Relaxed structures: SiO2

In SiO2, every Si atom was replaced by Sn or W. Each began in the structure of SiO2, and the atoms and the lattice relaxed within its symmetry.

SnO2 (P42/mnm), relaxed in PBE (ABINIT):
{"group": "P4_2/mnm", "cell": {"a": 4.836, "c": 3.247}, "sites": [["O", "4f", 0.1933, 0.8067, 0.5], ["Sn", "2a", 0, 0, 0]]}
